Relaxed structures: Pb2Hg3Te5

In Pb2Hg3Te5, every Te atom was replaced by S or Se. Each began in the structure of Pb2Hg3Te5, and the atoms and the lattice relaxed within its symmetry.

Pb2Hg3Te5 (I-4m2), unstable to distortion according to a learned potential, relaxed in PBEsol (Quantum ESPRESSO):
{"group": "I-4m2", "cell": {"a": 4.704, "c": 35.25}, "sites": [["Hg", "2b", 0, 0, 0.5], ["Hg", "4e", 0, 0, 0.0898], ["Pb", "4e", 0, 0, 0.3074], ["Te", "2c", 0, 0.5, 0.25], ["Te", "4f", 0, 0.5, 0.0449], ["Te", "4f", 0, 0.5, 0.6352]]}
